Relaxed structures: Li2ScAg2

Films of Li2ScAg2 with (110) faces were cut to different thicknesses. Each has the bulk's composition, and bare surfaces. Indices refer to the conventional cell of the ordered crystal (C2/m). On the tetragonal axes of the simpler crystal in which Li and Ag aren't told apart, (110) is of the type {101}. The in-plane lattice was held at the bulk's, and all atoms relaxed.

The (110) surface of Li2ScAg2 (C2/m), 3.5 Å film, relaxed in PBEsol (GPAW):
5
Lattice="4.9637 0.0292 0 -1.0056 4.8572 0 0 0 15.8931" pbc="T T F"
Li 1.472 3.551 5.982
Ag 4.019 4.094 7.338
Sc 3.261 1.388 7.947
Ag 1.498 3.539 8.555
Li 4.044 4.082 9.911

The (110) surface of Li2ScAg2 (C2/m), 6.9 Å film, relaxed in PBEsol (GPAW):
10
Lattice="4.9637 0.0292 0 -1.0056 4.8572 0 0 0 19.3596" pbc="T T F"
Li 1.391 3.423 6.079
Ag 4.041 4.063 7.387
Sc 3.204 1.314 7.866
Ag 1.531 3.483 8.715
Li 0.789 0.863 9.412
Li 4.031 3.272 9.948
Ag 3.289 0.652 10.644
Sc 1.616 2.822 11.493
Ag 0.779 0.072 11.973
Li 3.429 0.712 13.281

The (110) surface of Li2ScAg2 (C2/m), 10.4 Å film, relaxed in PBEsol (GPAW):
15
Lattice="4.9637 0.0292 0 -1.0056 4.8572 0 0 0 22.8261" pbc="T T F"
Li 1.41 3.4 6.044
Ag 4.041 4.03 7.371
Sc 3.261 1.314 7.902
Ag 1.532 3.469 8.647
Li 0.833 0.786 9.424
Li 4.024 3.287 9.969
Ag 3.335 0.607 10.662
Sc 1.559 2.747 11.413
Ag 0.788 0.03 12.165
Li 4.057 2.237 12.857
Li 2.284 4.708 13.402
Ag 1.585 2.026 14.179
Sc -0.144 4.18 14.925
Ag 4.04 1.494 15.456
Li 1.708 2.095 16.782
